Computed properties of MgSc4AgZn2 (R-3m)

The starting structure is a calculated one from the Alexandria database (agm004798920).

Method
We optimised the atoms and lattice with plane-wave r2SCAN in our DFT code, keeping the symmetry. We then ran the hybrid HSE06 (our DFT code) on the result. For comparison we relaxed it with PBEsol (our DFT code) and the machine-learned potential MACE-MPA-0.

Computing times, on virtual CPUs of a shared AMD EPYC server
Method | k-points | One run
r2SCAN (our DFT code) | 9×9×9 | 78 s on 1 CPU
r2SCAN (VASP) | 9×9×9 | not given
PBEsol (our DFT code) | 9×9×9 | 50 s on 1 CPU
r2SCAN+SOC (our DFT code) | 9×9×9 | 86 s on 2 CPUs
HSE06 (our DFT code) | 9×9×9 | 59 s on 16 CPUs
HSEsol (our DFT code) | 9×9×9 | 50 s on 16 CPUs
MACE-MPA-0 | n/a | under 1 s on 1 CPU
One run is the wall time to compute the 8-atom cell from scratch, at fixed geometry with those k-points, plus any analysis of its bands, orbitals and charges, which differs between methods.

HSE06 tends to make a metal's bands too wide and its moments too large, so a GGA is often nearer to measurement. The density of states is a broadened average over interpolated bands, and can be 20% or more from the value at the Fermi level itself.

Structure
Trigonal, R-3m (No. 166, hexagonal axes), with a = 4.823 Å, c = 23.673 Å
Mg 3a (0, 0, 0)
Sc 6c (0, 0, 0.1283), 6c (0, 0, 0.3796)
Zn 6c (0, 0, 0.2569)
Ag 3b (0, 0, 1/2)

Properties
Formation energy (eV/atom): r2SCAN gives −0.285, PBEsol gives −0.262, MACE-MPA-0 gives −0.255
Volume per atom (Å³): r2SCAN gives 19.87, PBEsol gives 19.32, MACE-MPA-0 gives 20.16
Bulk modulus (GPa): PBEsol gives 75, MACE-MPA-0 gives 62
Density of states at E_F (states/eV per atom): r2SCAN gives 0.72, HSE06 gives 0.55, PBEsol gives 0.88
Shear modulus (GPa): PBEsol gives 37, MACE-MPA-0 gives 31
Debye temperature from elasticity (K): PBEsol gives 344, MACE-MPA-0 gives 319
Highest phonon at Γ (cm⁻¹): PBEsol gives 287, MACE-MPA-0 gives 250

It has no band gap in r2SCAN, and the states at the Fermi level are mainly Sc d. It has none in HSE06 or HSEsol either. Local-orbital optB88-vdW in the program CP2K has no result, as it failed a test of convergence.

Stability
At 0 K, PBEsol finds no imaginary vibration at the zone centre.